Crystal record: MgZn4S3Te2 (I-4m2)

MgZn4S3Te2 was derived from MgCd4S3Te2 (I-4m2; itself made from CdS by substitution) by replacing Cd by Zn.

Structure relaxed by r2SCAN in our DFT code. Also run on that structure: the hybrid HSE06 (VASP).

Computing times, on virtual CPUs of a shared AMD EPYC server
Method | k-points | One run
r2SCAN (our DFT code) | 6×6×6 | 56 s on 1 CPU
rSCAN (VASP) | 6×6×6 | not given
r2SCANh (VASP) | 3×3×3 | not given
HSE06 (VASP) | 3×3×3 | not given
One run is the wall time to compute the 10-atom cell from scratch, at fixed geometry with those k-points, plus any analysis of its bands, orbitals and charges, which differs between methods.

Spin-orbit coupling is left out of the properties listed below, though the crystal holds Te. The formation energy's elemental references include the S8 molecule. For the thermal conductivity, force constants were fitted to randomly displaced supercells, with k-meshes of their own, for the phonons' Boltzmann equation with three-phonon, four-phonon and isotope scattering. The crystal is perfect, ordered and at its 0 K volume, and conduction and scattering by electrons are left out. With r2SCAN or PBEsol, half of about 90 measured crystals came within a fifth and nine in ten within a factor of 2, not counting the softest and most anharmonic, for which no value is given. A random alloy can conduct several times less than an ordered one, and tens of times less if its masses differ widely. A learned potential lacks long-range dipole forces, and is typically 10 to 25% from DFT.

data_MgZn4S3Te2
_symmetry_space_group_name_H-M 'I-4m2'
_symmetry_Int_Tables_number 119
_cell_length_a 4.066
_cell_length_b 4.066
_cell_length_c 28.658
_cell_angle_alpha 90
_cell_angle_beta 90
_cell_angle_gamma 90
loop_
_atom_site_label
_atom_site_fract_x
_atom_site_fract_y
_atom_site_fract_z
Mg1 0 0 0.5
S1 0.5 0 0.1639
S2 0 0.5 0.25
Zn1 0 0 0.2929
Zn2 0 0 0.1203
Te1 0 0.5 0.0636

At 0 K, r2SCAN finds no imaginary vibration at the zone centre.

Property | Method and value
Band gap (eV) | r2SCAN gives 1.83, HSE06 gives 2.29
Formation energy (eV/atom) | r2SCAN gives −0.847
Volume per atom (Å³) | r2SCAN gives 23.69
Mean lattice thermal conductivity at 300 K (W/(m K)) | r2SCAN gives 7.12

In r2SCAN the gap is indirect; the valence edge is mainly Te p; the conduction edge is mainly Zn s and S s. vdW-DF3-opt1 typically makes a semiconductor's gap 1.2 eV too narrow. VdW-DF3-opt1 in the program Quantum ESPRESSO disagrees on the band gap, giving 1.18 eV. WC in the program Quantum ESPRESSO disagrees on the band gap, giving 1.19 eV. Local-orbital rev-vdW-DF2 in the program CP2K has no result, as it failed a test of convergence.